Relaxed structures from a DFT study of Sr on C's site in C (Fd-3m)

They can include metastable forms, forms that only their symmetry keeps from distorting, and reference structures, such as a clean host or a free molecule. Many lattices were held, and may come from another functional.

A supercell with the defect (63 C and 1 Sr atoms, charge -1, net moment 1 μB), relaxed in r2SCAN:
64
Lattice="0 0 7.1222 0 -7.1222 0 7.1222 0 0" pbc="T T T"
Sr 0.207 -6.677 0.445
C 4.002 -6.677 0.445
C 2.26 -4.871 0.421
C 0.449 -3.116 0.445
C 4 -3.116 0.445
C 5.742 -1.394 0.395
C 5.742 -4.838 0.495
C 2.26 -1.362 0.469
C 3.115 -5.786 1.336
C 1.334 -4.003 1.335
C 4.859 -3.965 1.338
C 3.142 -2.247 1.319
C 6.686 -2.221 1.323
C 4.899 -0.432 1.322
C 1.573 -0.65 1.54
C 6.394 -5.45 1.672
C 3.989 -4.888 2.234
C 2.228 -3.12 2.225
C 5.785 -3.091 2.231
C 0.49 -1.357 2.248
C 4.017 -1.331 2.221
C 2.26 -6.702 2.252
C 5.742 -6.627 2.284
C 0.426 -4.832 2.29
C 1.334 -5.787 3.12
C 3.109 -4.006 3.116
C 1.328 -2.246 3.136
C 4.899 -2.216 3.107
C 3.142 -0.429 3.138
C 6.686 -0.433 3.112
C 4.859 -5.785 3.157
C 6.69 -3.961 3.161
C 0.449 -6.677 4.006
C 4 -6.677 4.006
C 2.228 -4.898 4.003
C 5.785 -4.891 4.031
C 0.453 -3.116 4.006
C 4.006 -3.116 4.006
C 2.228 -1.335 4.01
C 5.785 -1.341 3.981
C 3.142 -5.803 4.875
C 6.685 -5.799 4.901
C 1.328 -3.986 4.876
C 4.899 -4.016 4.906
C 6.69 -2.271 4.851
C 3.109 -2.226 4.896
C 1.334 -0.445 4.893
C 4.859 -0.447 4.855
C 5.742 -6.727 5.728
C 0.426 -1.4 5.722
C 2.26 -6.653 5.761
C 0.489 -4.875 5.765
C 4.017 -4.901 5.791
C 2.228 -3.113 5.788
C 5.785 -3.141 5.781
C 3.989 -1.344 5.778
C 6.394 -0.782 6.34
C 1.573 -5.582 6.472
C 4.899 -5.8 6.69
C 3.142 -3.985 6.693
C 6.685 -4.011 6.689
C 4.859 -2.267 6.675
C 1.334 -2.23 6.677
C 3.115 -0.446 6.676

A supercell with the defect (215 C and 1 Sr atoms, charge -1, net moment 1 μB), relaxed in r2SCAN:
216
Lattice="0 0 10.6834 0 -10.6834 0 10.6834 0 0" pbc="T T T"
Sr 0.455 -10.487 0.434
C 7.559 -10.234 0.438
C 5.786 -8.452 0.445
C 2.259 -8.411 0.42
C 0.444 -6.671 0.444
C 4.029 -6.652 0.443
C 7.544 -6.653 0.446
C 2.227 -4.896 0.446
C 5.786 -4.897 0.444
C 9.344 -4.896 0.443
C 0.444 -3.124 0.445
C 7.539 -3.142 0.439
C 9.276 -1.386 0.391
C 5.786 -1.336 0.445
C 4.013 -10.234 0.452
C 9.313 -8.413 0.47
C 4.033 -3.142 0.45
C 2.297 -1.388 0.501
C 3.126 -9.347 1.339
C 6.672 -9.342 1.336
C 1.334 -7.556 1.335
C 4.901 -7.559 1.337
C 8.419 -7.526 1.325
C 3.122 -5.781 1.338
C 6.668 -5.775 1.333
C 10.236 -5.78 1.336
C 1.34 -4.012 1.341
C 4.91 -4.017 1.337
C 8.453 -4.007 1.332
C 3.173 -2.278 1.348
C 6.674 -2.229 1.334
C 10.249 -2.227 1.323
C 4.906 -0.446 1.343
C 8.45 -0.435 1.319
C 10.032 -9.107 1.54
C 1.682 -0.732 1.686
C 5.791 -10.235 2.228
C 4.01 -8.454 2.228
C 7.554 -8.447 2.228
C 2.225 -6.673 2.226
C 5.787 -6.672 2.228
C 9.342 -6.659 2.23
C 0.446 -4.896 2.228
C 4.013 -4.9 2.231
C 7.566 -4.893 2.226
C 2.242 -3.143 2.243
C 5.794 -3.119 2.229
C 9.351 -3.11 2.221
C 4.041 -1.346 2.248
C 7.571 -1.33 2.219
C 2.303 -10.256 2.304
C 9.319 -10.19 2.253
C 0.418 -8.413 2.259
C 0.497 -1.386 2.296
C 1.338 -9.347 3.128
C 4.905 -9.344 3.124
C 8.425 -9.348 3.147
C 3.116 -7.565 3.117
C 6.673 -7.561 3.118
C 1.337 -5.781 3.123
C 4.898 -5.787 3.118
C 8.455 -5.779 3.117
C 3.125 -4.018 3.126
C 6.681 -4.004 3.116
C 10.24 -4.007 3.119
C 4.913 -2.231 3.126
C 8.462 -2.219 3.11
C 6.678 -0.442 3.119
C 10.253 -0.435 3.122
C 10.247 -7.526 3.153
C 1.347 -2.277 3.173
C 3.183 -0.44 3.184
C 0.451 -10.234 4.013
C 4.043 -10.236 4.043
C 7.549 -10.232 4.023
C 2.227 -8.454 4.011
C 5.787 -8.451 4.009
C 9.344 -8.447 4.018
C 0.443 -6.653 4.028
C 4.007 -6.676 4.007
C 7.567 -6.673 4.005
C 2.23 -4.9 4.013
C 5.789 -4.895 4.007
C 9.346 -4.893 4.006
C 0.45 -3.142 4.033
C 4.013 -3.119 4.014
C 7.57 -3.113 4.002
C 2.247 -1.346 4.042
C 5.795 -1.337 4.011
C 9.353 -1.33 4.001
C 3.123 -9.343 4.906
C 6.669 -9.345 4.903
C 10.236 -9.342 4.9
C 1.336 -7.559 4.902
C 4.896 -7.564 4.897
C 8.454 -7.561 4.899
C 3.117 -5.787 4.899
C 6.676 -5.785 4.896
C 10.239 -5.775 4.904
C 1.336 -4.017 4.91
C 4.899 -4.007 4.899
C 8.456 -4.004 4.891
C 3.125 -2.231 4.914
C 6.679 -2.225 4.893
C 10.238 -2.229 4.897
C 1.341 -0.446 4.906
C 4.912 -0.442 4.913
C 8.453 -0.442 4.894
C 2.228 -10.235 5.791
C 5.786 -10.235 5.786
C 9.344 -10.235 5.782
C 0.444 -8.452 5.786
C 4.008 -8.451 5.788
C 7.563 -8.451 5.785
C 2.227 -6.672 5.787
C 5.786 -6.674 5.786
C 9.344 -6.672 5.785
C 0.444 -4.897 5.786
C 4.006 -4.895 5.789
C 7.565 -4.895 5.783
C 2.229 -3.119 5.794
C 5.786 -3.116 5.786
C 9.343 -3.119 5.778
C 0.444 -1.336 5.786
C 4.011 -1.336 5.795
C 7.561 -1.337 5.777
C 1.335 -9.341 6.673
C 4.902 -9.345 6.67
C 8.448 -9.344 6.667
C 3.117 -7.561 6.674
C 6.675 -7.564 6.676
C 10.235 -7.559 6.671
C 1.332 -5.775 6.668
C 4.895 -5.785 6.677
C 8.454 -5.787 6.674
C 3.115 -4.004 6.682
C 6.673 -4.007 6.673
C 10.235 -4.017 6.662
C 1.332 -2.229 6.675
C 4.892 -2.225 6.68
C 8.446 -2.231 6.659
C 3.118 -0.441 6.679
C 6.659 -0.442 6.66
C 10.229 -0.446 6.666
C 7.529 -10.236 7.529
C 0.445 -6.652 7.543
C 0.438 -3.142 7.539
C 9.324 -1.346 7.531
C 0.437 -10.234 7.559
C 4.022 -10.231 7.55
C 5.784 -8.451 7.564
C 9.344 -8.454 7.562
C 2.228 -8.446 7.554
C 4.005 -6.673 7.567
C 7.564 -6.676 7.565
C 2.226 -4.892 7.567
C 5.783 -4.895 7.565
C 9.341 -4.9 7.559
C 4.001 -3.113 7.571
C 7.558 -3.119 7.559
C 2.219 -1.33 7.571
C 5.777 -1.336 7.561
C 3.146 -9.348 8.426
C 6.666 -9.343 8.449
C 10.233 -9.347 8.446
C 1.324 -7.525 8.418
C 8.446 -4.018 8.447
C 10.224 -2.278 8.4
C 6.658 -2.231 8.447
C 8.388 -0.44 8.389
C 4.898 -7.561 8.455
C 8.455 -7.565 8.456
C 3.116 -5.779 8.456
C 6.673 -5.787 8.455
C 10.234 -5.781 8.45
C 1.331 -4.007 8.454
C 4.89 -4.004 8.457
C 3.109 -2.218 8.463
C 1.317 -0.434 8.451
C 4.893 -0.441 8.454
C 9.268 -10.256 9.269
C 2.254 -10.189 9.318
C 5.781 -10.235 9.344
C 7.561 -8.454 9.345
C 0.468 -8.411 9.313
C 4.018 -8.446 9.344
C 2.23 -6.659 9.342
C 5.785 -6.672 9.344
C 9.346 -6.673 9.347
C 0.442 -4.896 9.345
C 4.005 -4.892 9.346
C 7.559 -4.9 9.342
C 5.778 -3.119 9.343
C 9.329 -3.143 9.33
C 0.388 -1.388 9.275
C 7.53 -1.346 9.325
C 2.22 -3.11 9.352
C 4.001 -1.33 9.353
C 9.886 -0.732 9.89
C 1.545 -9.097 10.027
C 4.899 -9.341 10.237
C 8.444 -9.347 10.234
C 6.67 -7.559 10.236
C 10.237 -7.556 10.238
C 3.154 -7.525 10.248
C 1.336 -5.78 10.236
C 4.904 -5.775 10.24
C 8.449 -5.781 10.235
C 3.118 -4.007 10.241
C 6.662 -4.017 10.236
C 10.231 -4.012 10.232
C 8.399 -2.277 10.225
C 4.897 -2.229 10.24
C 6.666 -0.446 10.231
C 1.322 -2.229 10.25
C 3.121 -0.434 10.255

A supercell with the defect (63 C and 1 Sr atoms, charge -1, net moment 1 μB), relaxed in HSE06 with r2SCAN's correction to the forces for the k-mesh:
64
Lattice="0 0 7.0868 0 -7.0868 0 7.0868 0 0" pbc="T T T"
Sr 0.19 -6.639 0.446
C 3.984 -6.644 0.44
C 2.252 -4.846 0.419
C 0.45 -3.101 0.44
C 3.982 -3.101 0.44
C 5.716 -1.388 0.394
C 5.714 -4.812 0.486
C 2.253 -1.356 0.46
C 3.101 -5.755 1.329
C 1.329 -3.981 1.328
C 4.835 -3.942 1.331
C 3.127 -2.234 1.311
C 6.653 -2.209 1.316
C 4.875 -0.429 1.315
C 1.564 -0.642 1.526
C 6.356 -5.414 1.67
C 2.252 -6.665 2.238
C 3.972 -4.863 2.221
C 2.22 -3.103 2.211
C 5.759 -3.076 2.217
C 0.487 -1.351 2.233
C 3.999 -1.324 2.207
C 5.714 -6.598 2.272
C 0.432 -4.806 2.278
C 1.329 -5.756 3.103
C 4.835 -5.753 3.142
C 3.094 -3.984 3.1
C 6.657 -3.939 3.145
C 1.324 -2.233 3.118
C 4.875 -2.204 3.091
C 3.126 -0.426 3.12
C 6.653 -0.43 3.095
C 0.45 -6.644 3.984
C 3.982 -6.644 3.984
C 2.22 -4.874 3.982
C 5.759 -4.867 4.008
C 0.454 -3.101 3.984
C 3.989 -3.101 3.984
C 2.221 -1.328 3.985
C 5.76 -1.334 3.96
C 6.659 -2.258 4.826
C 4.837 -0.445 4.83
C 3.127 -5.773 4.85
C 6.653 -5.768 4.875
C 1.324 -3.966 4.852
C 4.875 -3.993 4.88
C 3.095 -2.214 4.87
C 1.331 -0.443 4.867
C 5.716 -6.691 5.696
C 2.253 -6.624 5.728
C 0.487 -4.851 5.733
C 5.76 -3.124 5.75
C 0.433 -1.395 5.689
C 3.974 -1.338 5.747
C 3.999 -4.877 5.76
C 2.221 -3.099 5.756
C 6.365 -0.778 6.306
C 1.564 -5.559 6.442
C 4.837 -2.254 6.639
C 1.331 -2.217 6.642
C 3.101 -0.444 6.64
C 4.875 -5.769 6.656
C 3.126 -3.965 6.658
C 6.653 -3.989 6.654

A supercell with the defect (63 C and 1 Sr atoms, charge -1, net moment 1 μB), relaxed in PBEsol with r2SCAN's correction to the forces for the k-mesh:
64
Lattice="0 0 7.1099 0 -7.1099 0 7.1099 0 0" pbc="T T T"
Sr 0.236 -6.688 0.42
C 3.997 -6.665 0.442
C 2.261 -4.856 0.426
C 0.45 -3.111 0.443
C 3.995 -3.11 0.443
C 5.73 -1.391 0.399
C 5.74 -4.837 0.488
C 2.257 -1.358 0.465
C 3.113 -5.772 1.335
C 1.334 -3.993 1.335
C 4.855 -3.96 1.333
C 3.135 -2.24 1.32
C 6.673 -2.216 1.321
C 4.891 -0.431 1.32
C 1.579 -0.65 1.551
C 6.396 -5.453 1.654
C 3.988 -4.88 2.227
C 2.227 -3.113 2.22
C 5.779 -3.089 2.224
C 0.485 -1.355 2.244
C 4.012 -1.328 2.216
C 2.261 -6.682 2.251
C 5.74 -6.62 2.27
C 0.431 -4.827 2.281
C 1.334 -5.772 3.115
C 4.855 -5.774 3.147
C 3.105 -3.997 3.11
C 1.327 -2.24 3.131
C 4.89 -2.213 3.1
C 3.137 -0.427 3.134
C 6.674 -0.432 3.105
C 6.68 -3.955 3.152
C 0.45 -6.665 3.997
C 3.995 -6.664 3.997
C 2.227 -4.887 3.995
C 5.779 -4.884 4.018
C 0.454 -3.11 3.997
C 4.001 -3.111 3.997
C 2.226 -1.331 4.002
C 5.775 -1.339 3.972
C 6.673 -2.265 4.843
C 4.849 -0.447 4.845
C 3.135 -5.788 4.867
C 6.673 -5.786 4.892
C 1.327 -3.976 4.868
C 4.89 -4.007 4.895
C 3.103 -2.22 4.887
C 1.33 -0.441 4.885
C 5.73 -6.708 5.716
C 2.257 -6.642 5.75
C 0.426 -1.396 5.711
C 0.485 -4.863 5.753
C 4.012 -4.892 5.779
C 2.226 -3.106 5.776
C 5.775 -3.136 5.769
C 3.982 -1.342 5.766
C 6.361 -0.788 6.32
C 1.579 -5.556 6.458
C 4.891 -5.788 6.676
C 3.137 -3.974 6.68
C 6.674 -4.003 6.676
C 4.849 -2.263 6.661
C 1.33 -2.222 6.666
C 3.109 -0.442 6.665
